Relaxed structures: Fe2Pt3

Biaxial strain was applied to Fe2Pt3 in the (0001) plane. Positive strain is tensile. Indices refer to the conventional cell of the ordered crystal (R-3m). On the cubic axes of the simpler crystal in which Fe and Pt aren't told apart, (0001) is of the type {111}. The atoms and the rest of the lattice relaxed, so that the only stress is the imposed one.

Fe2Pt3 (R-3m), spin-polarized, relaxed in LDA (VASP):
{"group": "R-3m", "cell": {"a": 2.714, "c": 31.597}, "sites": [["Fe", "6c", 0, 0, 0.194], ["Pt", "3a", 0, 0, 0], ["Pt", "6c", 0, 0, 0.4078]]}

Fe2Pt3 (R-3m), -0.5% biaxial strain in the (0001) plane, spin-polarized, relaxed in LDA (VASP):
{"group": "R-3m", "cell": {"a": 2.7, "c": 31.749}, "sites": [["Fe", "6c", 0, 0, 0.1941], ["Pt", "3a", 0, 0, 0], ["Pt", "6c", 0, 0, 0.4078]]}

Fe2Pt3 (R-3m), -1% biaxial strain in the (0001) plane, spin-polarized, relaxed in LDA (VASP):
{"group": "R-3m", "cell": {"a": 2.687, "c": 32.344}, "sites": [["Fe", "6c", 0, 0, 0.1963], ["Pt", "3a", 0, 0, 0], ["Pt", "6c", 0, 0, 0.4069]]}

Fe2Pt3 (R-3m), -1.5% biaxial strain in the (0001) plane, spin-polarized, relaxed in LDA (VASP):
{"group": "R-3m", "cell": {"a": 2.673, "c": 32.614}, "sites": [["Fe", "6c", 0, 0, 0.1968], ["Pt", "3a", 0, 0, 0], ["Pt", "6c", 0, 0, 0.4067]]}

Fe2Pt3 (R-3m), -1.5% biaxial strain in the (0001) plane, other dimensions held, spin-polarized, relaxed in LDA (VASP):
{"group": "R-3m", "cell": {"a": 2.673, "c": 31.617}, "sites": [["Fe", "6c", 0, 0, 0.1935], ["Pt", "3a", 0, 0, 0], ["Pt", "6c", 0, 0, 0.408]]}
